Relaxed structures: Ga3AlAs4

A uniaxial stress strained Ga3AlAs4 along [1-100]. Positive strain is tensile. Indices refer to the conventional cell of the ordered crystal (R3m). On the cubic axes of the simpler crystal in which Al and Ga aren't told apart, [1-100] is of the type <211>. The atoms and the rest of the lattice relaxed, so that the only stress is the imposed one.

Ga3AlAs4 (R3m), -1% uniaxial strain along [1-100], relaxed in PBEsol:
{"group": "Cm", "cell": {"a": 6.868, "b": 4.018, "c": 13.305, "beta": 100.15}, "sites": [["Al", "2a", 0.2506, 0, 0.7502], ["As", "2a", 0.1871, 0.5, 0.0629], ["As", "2a", 0.1871, 0, 0.5624], ["As", "2a", 0.437, 0.5, 0.8128], ["As", "2a", 0.437, 0, 0.3124], ["Ga", "2a", 0.0004, 0.5, 0.4993], ["Ga", "2a", 0.0005, 0, 0.0001], ["Ga", "2a", 0.2505, 0.5, 0.2499]]}

Ga3AlAs4 (R3m), +1% uniaxial strain along [1-100], relaxed in PBEsol:
{"group": "Cm", "cell": {"a": 7.007, "b": 3.993, "c": 13.252, "beta": 99.93}, "sites": [["Al", "2a", 0.2503, 0.5, 0.2495], ["As", "2a", 0.062, 0, 0.1877], ["As", "2a", 0.0622, 0.5, 0.6879], ["As", "2a", 0.312, 0, 0.9375], ["As", "2a", 0.3122, 0.5, 0.4379], ["Ga", "2a", 0.0002, 0, 0.9996], ["Ga", "2a", 0.0006, 0.5, 0.5002], ["Ga", "2a", 0.2504, 0, 0.7497]]}

Ga3AlAs4 (R3m), +2% uniaxial strain along [1-100], relaxed in PBEsol:
{"group": "Cm", "cell": {"a": 7.076, "b": 3.982, "c": 13.225, "beta": 99.84}, "sites": [["Al", "2a", 0.2507, 0.5, 0.2493], ["As", "2a", 0.0616, 0, 0.188], ["As", "2a", 0.0618, 0.5, 0.688], ["As", "2a", 0.3116, 0, 0.9377], ["As", "2a", 0.3119, 0.5, 0.438], ["Ga", "2a", 0.0006, 0, 0.9994], ["Ga", "2a", 0.001, 0.5, 0.5], ["Ga", "2a", 0.2507, 0, 0.7495]]}

Ga3AlAs4 (R3m), +2% uniaxial strain along [1-100], other dimensions held, relaxed in PBEsol:
{"group": "Cm", "cell": {"a": 7.076, "b": 4.005, "c": 13.286, "beta": 100.23}, "sites": [["Al", "2a", 0.2493, 0, 0.7507], ["As", "2a", 0.1882, 0.5, 0.0624], ["As", "2a", 0.1882, 0, 0.562], ["As", "2a", 0.4381, 0, 0.312], ["As", "2a", 0.4383, 0.5, 0.812], ["Ga", "2a", 0.2493, 0.5, 0.2504], ["Ga", "2a", 0.4992, 0, 0.4999], ["Ga", "2a", 0.4993, 0.5, 0.0005]]}
